Computed properties of K2CuGaF6 (C2/m)

K2CuGaF6 was modelled from Ag2AuGaF6 (C2/m) by replacing Au by Cu, then replacing Ag by K.

We optimised the atoms and lattice with plane-wave r2SCAN in our DFT code, keeping the symmetry. We then ran the hybrid HSE06 (our DFT code) on the result. For comparison we relaxed it with PBEsol (Quantum ESPRESSO).

Computing times, on virtual CPUs of a shared AMD EPYC server
Method | k-points | One run
r2SCAN (our DFT code) | 5×5×5 | 57 s on 1 CPU
PBEsol (Quantum ESPRESSO) | 5×5×5 | not given
r2SCAN+D4 (our DFT code) | 5×5×5 | 31 s on 1 CPU
TASK (VASP) | 5×5×5 | not given
HSE06 (our DFT code) | 3×3×3 | 49 s on 1 CPU
Hartree-Fock (our DFT code) | 3×3×3 | 94 s on 1 CPU
One run is the wall time to compute the 10-atom cell from scratch, at fixed geometry with those k-points, plus any analysis of its bands, orbitals and charges, which differs between methods.

An atom moved by 1.3 Å as the cell relaxed, so its bonds may not be those that it was built with. The cell's proportions changed by 36% as it relaxed. A machine-learned potential finds that this structure, once disturbed, distorts and gains at least 21 meV per atom.

Property | r2SCAN | HSE06 | PBEsol
Band gap (eV) | 3.22 | 4.64 | 2.85
Formation energy (eV/atom) | −2.597 | n/a | −2.373
Volume per atom (Å³) | 17.99 | n/a | 18.07
Mean static permittivity | 4.2 | n/a | 4.5

In r2SCAN the valence edge is mainly Cu d. Hartree-Fock typically makes a semiconductor's gap 5.9 eV too wide. Hartree-Fock in our DFT code disagrees on the band gap, giving 13.32 eV.

At 0 K, r2SCAN finds it unstable, with imaginary vibration at the zone centre (down to 45i cm⁻¹).

The crystal is monoclinic (C2/m). Its primitive cell in extended XYZ format, in Å:
10
Lattice="3.5251 -4.9655 -0.4472 3.5251 4.9655 -0.4472 -2.5484 0 5.4635" pbc="T T T"
F 0.465 0 3.273
F 4.036 0 1.296
F 2.858 -1.311 3.444
F 1.644 1.311 1.125
F 1.644 -1.311 1.125
F 2.858 1.311 3.444
Ga 2.251 0 2.285
K 3.525 -2.091 -0.447
K 3.525 2.091 -0.447
Cu -1.274 0 2.732